Relaxed structures: Mg2Cd3ZnSe6

One point defect at a time was put into Mg2Cd3ZnSe6: Mg vacancy (site 1 of 2); Mg vacancy (site 2 of 2); Mg interstitial. The perfect cell has 36 atoms. Its lattice was held, and the atoms relaxed.

Mg2Cd3ZnSe6 (Cm), relaxed in r2SCAN:
{"group": "Cm", "cell": {"a": 15.658, "b": 4.236, "c": 10.11, "beta": 105.35}, "sites": [["Cd", "2a", 0.0543, 0.5, 0.1161], ["Cd", "2a", 0.2787, 0, 0.0635], ["Cd", "2a", 0.3889, 0.5, 0.7699], ["Mg", "2a", 0.1096, 0.5, 0.7161], ["Mg", "2a", 0.2238, 0, 0.4447], ["Se", "2a", 0.0154, 0, 0.6406], ["Se", "2a", 0.0674, 0, 0.2764], ["Se", "2a", 0.1772, 0.5, 0.9795], ["Se", "2a", 0.2325, 0.5, 0.5898], ["Se", "2a", 0.3561, 0, 0.332], ["Se", "2a", 0.402, 0, 0.9285], ["Zn", "2a", 0.4458, 0.5, 0.3911]]}

Mg2Cd3ZnSe6 (Cm), relaxed in PBEsol:
{"group": "Cm", "cell": {"a": 15.574, "b": 4.213, "c": 10.041, "beta": 105.37}, "sites": [["Cd", "2a", 0.0543, 0.5, 0.1161], ["Cd", "2a", 0.2792, 0, 0.0633], ["Cd", "2a", 0.3888, 0.5, 0.7702], ["Mg", "2a", 0.1093, 0.5, 0.7173], ["Mg", "2a", 0.224, 0, 0.4439], ["Se", "2a", 0.0144, 0, 0.6401], ["Se", "2a", 0.0667, 0, 0.2753], ["Se", "2a", 0.178, 0.5, 0.9819], ["Se", "2a", 0.2327, 0.5, 0.5907], ["Se", "2a", 0.3567, 0, 0.3311], ["Se", "2a", 0.4022, 0, 0.9284], ["Zn", "2a", 0.4454, 0.5, 0.3901]]}

Mg2Cd3ZnSe6 (Cm), relaxed in r2SCAN+D4:
{"group": "Cm", "cell": {"a": 15.6, "b": 4.22, "c": 10.075, "beta": 105.36}, "sites": [["Cd", "2a", 0.0543, 0.5, 0.116], ["Cd", "2a", 0.2787, 0, 0.0639], ["Cd", "2a", 0.389, 0.5, 0.7698], ["Mg", "2a", 0.1097, 0.5, 0.7162], ["Mg", "2a", 0.2238, 0, 0.4446], ["Se", "2a", 0.0156, 0, 0.6406], ["Se", "2a", 0.0674, 0, 0.2764], ["Se", "2a", 0.1772, 0.5, 0.9794], ["Se", "2a", 0.2324, 0.5, 0.5896], ["Se", "2a", 0.3561, 0, 0.3323], ["Se", "2a", 0.4019, 0, 0.9285], ["Zn", "2a", 0.4457, 0.5, 0.391]]}

A neutral Mg vacancy (site 1 of 2) in Mg2Cd3ZnSe6 (Cm), 36-atom cell, spin-polarized, relaxed in r2SCAN:
35
Lattice="7.8288 -6.3543 -0.0043 7.8288 6.3543 -0.0043 -2.6703 0 9.7512" pbc="T T T"
Cd 12.008 -2.071 0.61
Cd 4.207 0 0.611
Cd 12.008 2.071 0.61
Cd 8.37 -4.245 1.118
Cd 8.45 0 1.119
Cd 8.37 4.245 1.118
Se 8.144 -2.124 2.675
Se 0.307 0 2.699
Se 8.144 2.124 2.675
Se 4.69 0 3.223
Se 4.683 -4.238 3.251
Se 4.683 4.238 3.251
Zn 5.948 -2.105 3.825
Zn 13.755 0 3.83
Zn 5.948 2.105 3.825
Mg 2.324 0 4.33
Mg 10.118 -2.081 4.37
Mg 10.118 2.081 4.37
Se 2.08 -2.111 5.755
Se 9.77 0 5.78
Se 2.08 2.111 5.755
Se 6.38 -2.096 6.221
Se 6.38 2.096 6.221
Se -1.497 0 6.271
Mg 7.64 -4.211 6.982
Mg 7.64 4.211 6.982
Cd 11.764 0 7.447
Cd 4.086 -2.096 7.485
Cd 4.086 2.096 7.485
Se 3.815 -4.23 9.038
Se 3.815 4.23 9.038
Se 3.838 0 9.067
Se 7.998 0 9.491
Se 0.173 -2.125 9.561
Se 0.173 2.125 9.561

A neutral Mg vacancy (site 1 of 2) in Mg2Cd3ZnSe6 (Cm), 36-atom cell, spin-polarized, relaxed in PBEsol (doubtful):
35
Lattice="7.7872 -6.3193 -0.0046 7.7872 6.3193 -0.0046 -2.6565 0 9.6836" pbc="T T T"
Cd 11.935 -2.038 0.599
Cd 4.191 0 0.595
Cd 11.935 2.038 0.599
Cd 8.321 -4.215 1.113
Cd 8.424 0 1.091
Cd 8.321 4.215 1.113
Se 8.098 -2.099 2.652
Se 0.3 0 2.67
Se 8.098 2.099 2.652
Se 4.672 -4.213 3.213
Se 4.678 0 3.188
Se 4.672 4.213 3.213
Zn 5.915 -2.093 3.824
Zn 13.675 0 3.792
Zn 5.915 2.093 3.824
Mg 2.32 0 4.301
Mg 10.084 -2.033 4.358
Mg 10.084 2.033 4.358
Se 2.065 -2.109 5.727
Se 2.065 2.109 5.727
Se 9.646 0 5.812
Se 6.379 -1.987 6.202
Se -1.502 0 6.224
Se 6.379 1.987 6.202
Mg 7.562 -4.153 6.928
Mg 7.562 4.153 6.928
Cd 4.087 -2.095 7.41
Cd 11.699 0 7.375
Cd 4.087 2.095 7.41
Se 3.792 -4.206 8.972
Se 3.819 0 8.993
Se 3.792 4.206 8.972
Se 7.943 0 9.354
Se 0.171 -2.12 9.512
Se 0.171 2.12 9.512

A neutral Mg vacancy (site 1 of 2) in Mg2Cd3ZnSe6 (Cm), 36-atom cell, spin-polarized, relaxed in r2SCAN+D4:
35
Lattice="7.8 -6.3297 -0.0056 7.8 6.3297 -0.0056 -2.6621 0 9.7166" pbc="T T T"
Cd 11.954 -2.048 0.602
Cd 4.189 0 0.609
Cd 11.954 2.048 0.602
Cd 8.338 -4.227 1.112
Cd 8.434 0 1.111
Cd 8.338 4.227 1.112
Se 8.117 -2.114 2.667
Se 0.307 0 2.691
Se 8.117 2.114 2.667
Se 4.666 -4.222 3.236
Se 4.673 0 3.212
Se 4.666 4.222 3.236
Zn 5.927 -2.097 3.815
Zn 13.703 0 3.813
Zn 5.927 2.097 3.815
Mg 2.317 0 4.317
Mg 10.085 -2.058 4.362
Mg 10.085 2.058 4.362
Se 2.074 -2.106 5.735
Se 2.074 2.106 5.735
Se 9.689 0 5.778
Se 6.372 -2.061 6.207
Se 6.372 2.061 6.207
Se -1.489 0 6.25
Mg 7.609 -4.186 6.953
Mg 7.609 4.186 6.953
Cd 11.712 0 7.403
Cd 4.08 -2.086 7.456
Cd 4.08 2.086 7.456
Se 3.797 -4.215 9.003
Se 3.822 0 9.039
Se 3.797 4.215 9.003
Se 7.954 0 9.409
Se 0.17 -2.119 9.526
Se 0.17 2.119 9.526

A neutral Mg vacancy (site 2 of 2) in Mg2Cd3ZnSe6 (Cm), 36-atom cell, spin-polarized, relaxed in r2SCAN:
35
Lattice="7.8288 -6.3543 -0.0043 7.8288 6.3543 -0.0043 -2.6703 0 9.7512" pbc="T T T"
Cd 4.193 0.026 0.63
Cd 12.021 2.092 0.626
Cd 12.041 -2.118 0.695
Cd 8.387 4.236 1.111
Cd 8.37 -4.179 1.169
Cd 8.37 -0.058 1.169
Se 0.328 0.003 2.678
Se 8.157 2.115 2.674
Se 8.166 -2.118 2.786
Se 4.7 -4.254 3.238
Se 4.7 0.018 3.238
Se 4.718 4.236 3.273
Zn 5.942 -2.118 3.796
Zn 13.773 -0.042 3.812
Zn 5.944 2.16 3.816
Mg 2.324 0.051 4.342
Mg 10.153 2.067 4.338
Se 2.055 -2.118 5.728
Se 9.879 -0.087 5.679
Se 2.051 2.205 5.683
Se 6.314 -2.118 6.247
Se -1.467 0.013 6.262
Se 6.362 2.105 6.258
Mg 7.655 -4.207 6.957
Mg 7.655 -0.029 6.957
Mg 7.626 4.236 6.975
Cd 11.805 -0.022 7.43
Cd 3.976 2.14 7.434
Cd 3.995 -2.118 7.509
Se 3.819 -4.255 9.05
Se 3.819 0.019 9.05
Se 3.813 4.236 9.049
Se 0.185 -2.118 9.551
Se 7.983 -0.023 9.551
Se 0.155 2.141 9.555

A neutral Mg vacancy (site 2 of 2) in Mg2Cd3ZnSe6 (Cm), 36-atom cell, spin-polarized, relaxed in PBEsol:
35
Lattice="7.7872 -6.3193 -0.0046 7.7872 6.3193 -0.0046 -2.6565 0 9.6836" pbc="T T T"
Cd 4.172 0.033 0.63
Cd 11.959 2.074 0.626
Cd 11.998 -2.106 0.699
Cd 8.345 4.213 1.106
Cd 8.319 -4.143 1.167
Cd 8.319 -0.07 1.167
Se 8.107 2.1 2.65
Se 0.32 0.007 2.655
Se 8.167 -2.106 2.805
Se 4.69 -4.232 3.213
Se 4.69 0.019 3.213
Se 4.637 4.213 3.272
Zn 5.926 -2.106 3.758
Zn 13.689 -0.063 3.767
Zn 5.902 2.17 3.771
Mg 2.316 0.072 4.333
Mg 10.103 2.034 4.328
Se 9.84 -0.171 5.589
Se 2.053 2.277 5.594
Se 2.041 -2.106 5.698
Se 6.264 -2.106 6.204
Se -1.476 0.02 6.212
Se 6.311 2.086 6.207
Mg 7.639 -4.182 6.897
Mg 7.639 -0.031 6.897
Mg 7.568 4.213 6.938
Cd 11.723 -0.019 7.362
Cd 3.935 2.126 7.366
Cd 3.965 -2.106 7.466
Se 3.797 -4.239 8.986
Se 3.797 0.026 8.986
Se 3.801 4.213 8.978
Se 0.19 -2.106 9.512
Se 7.943 -0.03 9.504
Se 0.156 2.137 9.509

A neutral Mg vacancy (site 2 of 2) in Mg2Cd3ZnSe6 (Cm), 36-atom cell, spin-polarized, relaxed in r2SCAN+D4:
35
Lattice="7.8 -6.3297 -0.0056 7.8 6.3297 -0.0056 -2.6621 0 9.7166" pbc="T T T"
Cd 4.178 0.028 0.63
Cd 11.978 2.081 0.625
Cd 12 -2.11 0.703
Cd 8.356 4.22 1.102
Cd 8.341 -4.156 1.168
Cd 8.341 -0.064 1.168
Se 0.322 0.002 2.669
Se 8.122 2.108 2.663
Se 8.161 -2.11 2.799
Se 4.684 -4.236 3.229
Se 4.684 0.016 3.229
Se 4.67 4.22 3.28
Zn 5.929 -2.11 3.782
Zn 13.714 -0.048 3.796
Zn 5.914 2.158 3.802
Mg 2.314 0.054 4.328
Mg 10.114 2.055 4.322
Se 9.843 -0.113 5.63
Se 2.043 2.223 5.635
Se 2.044 -2.11 5.705
Se 6.289 -2.11 6.228
Se -1.46 0.016 6.242
Se 6.34 2.094 6.236
Mg 7.637 -4.188 6.925
Mg 7.637 -0.032 6.925
Mg 7.595 4.22 6.951
Cd 11.753 -0.022 7.389
Cd 3.953 2.132 7.395
Cd 3.977 -2.11 7.483
Se 3.805 -4.243 9.018
Se 3.805 0.023 9.018
Se 3.794 4.22 9.012
Se 0.185 -2.11 9.519
Se 7.953 -0.025 9.513
Se 0.153 2.135 9.519

A neutral Mg interstitial in Mg2Cd3ZnSe6 (Cm), 36-atom cell, relaxed in r2SCAN:
37
Lattice="7.8288 -6.3543 -0.0043 7.8288 6.3543 -0.0043 -2.6703 0 9.7512" pbc="T T T"
Cd 11.928 -2.135 0.52
Cd 11.928 2.135 0.52
Cd 4.142 0 0.583
Cd 8.274 -4.22 1.125
Mg 8.318 0 1.059
Cd 8.274 4.22 1.125
Cd 10.829 0 2.514
Se 8.079 -2.066 2.617
Se 8.079 2.066 2.617
Se 0.251 0 2.667
Se 4.703 -4.106 3.207
Se 4.602 0 3.204
Se 4.703 4.106 3.207
Zn 5.918 -2.041 3.771
Zn 13.718 0 3.788
Zn 5.918 2.041 3.771
Mg 10.076 -2.13 4.31
Mg 2.245 0 4.315
Mg 10.076 2.13 4.31
Se 1.988 -2.112 5.733
Se 1.988 2.112 5.733
Se 9.845 0 5.767
Se 6.279 -2.132 6.202
Se -1.554 0 6.223
Se 6.279 2.132 6.202
Mg 7.536 0 6.811
Mg 7.553 -4.236 6.95
Mg 7.553 4.236 6.95
Cd 3.964 -2.095 7.479
Cd 11.794 0 7.514
Cd 3.964 2.095 7.479
Se 3.744 -4.22 9.026
Se 3.744 4.22 9.026
Se 3.788 0 9.067
Se 7.844 0 9.328
Se 0.062 -2.095 9.523
Se 0.062 2.095 9.523

A neutral Mg interstitial in Mg2Cd3ZnSe6 (Cm), 36-atom cell, relaxed in PBEsol:
37
Lattice="7.7872 -6.3193 -0.0046 7.7872 6.3193 -0.0046 -2.6565 0 9.6836" pbc="T T T"
Cd 11.867 -2.124 0.506
Cd 11.867 2.124 0.506
Cd 4.105 0 0.573
Mg 8.215 0 1.011
Cd 8.232 -4.195 1.126
Cd 8.232 4.195 1.126
Cd 10.733 0 2.495
Se 8.054 -2.04 2.6
Se 0.241 0 2.644
Se 8.054 2.04 2.6
Se 4.677 -4.111 3.167
Se 4.603 0 3.164
Se 4.677 4.111 3.167
Zn 5.895 -2.033 3.733
Zn 5.895 2.033 3.733
Zn 13.635 0 3.751
Mg 10.036 -2.144 4.305
Mg 2.248 0 4.266
Mg 10.036 2.144 4.305
Se 1.981 -2.083 5.711
Se 9.819 0 5.729
Se 1.981 2.083 5.711
Se 6.241 -2.125 6.148
Se 6.241 2.125 6.148
Se -1.559 0 6.172
Mg 7.501 0 6.757
Mg 7.506 -4.222 6.918
Mg 7.506 4.222 6.918
Cd 3.953 -2.099 7.424
Cd 3.953 2.099 7.424
Cd 11.748 0 7.481
Se 3.728 -4.196 8.971
Se 3.727 0 8.96
Se 3.728 4.196 8.971
Se 7.791 0 9.293
Se 0.058 -2.088 9.481
Se 0.058 2.088 9.481

A neutral Mg interstitial in Mg2Cd3ZnSe6 (Cm), 36-atom cell, relaxed in r2SCAN+D4:
37
Lattice="7.8 -6.3297 -0.0056 7.8 6.3297 -0.0056 -2.6621 0 9.7166" pbc="T T T"
Cd 11.879 -2.124 0.518
Cd 11.879 2.124 0.518
Cd 4.124 0 0.584
Mg 8.29 0 1.049
Cd 8.242 -4.203 1.122
Cd 8.242 4.203 1.122
Cd 10.791 0 2.501
Se 8.053 -2.054 2.607
Se 8.053 2.054 2.607
Se 0.247 0 2.661
Se 4.687 -4.085 3.196
Se 4.582 0 3.195
Se 4.687 4.085 3.196
Zn 5.899 -2.028 3.756
Zn 13.659 0 3.77
Zn 5.899 2.028 3.756
Mg 10.043 -2.125 4.292
Mg 2.235 0 4.299
Mg 10.043 2.125 4.292
Se 1.978 -2.103 5.713
Se 9.812 0 5.74
Se 1.978 2.103 5.713
Se 6.256 -2.125 6.179
Se -1.549 0 6.2
Se 6.256 2.125 6.179
Mg 7.51 0 6.776
Mg 7.524 -4.222 6.925
Mg 7.524 4.222 6.925
Cd 3.95 -2.086 7.451
Cd 11.751 0 7.486
Cd 3.95 2.086 7.451
Se 3.725 -4.203 8.995
Se 3.771 0 9.036
Se 3.725 4.203 8.995
Se 7.81 0 9.283
Se 0.057 -2.087 9.488
Se 0.057 2.087 9.488
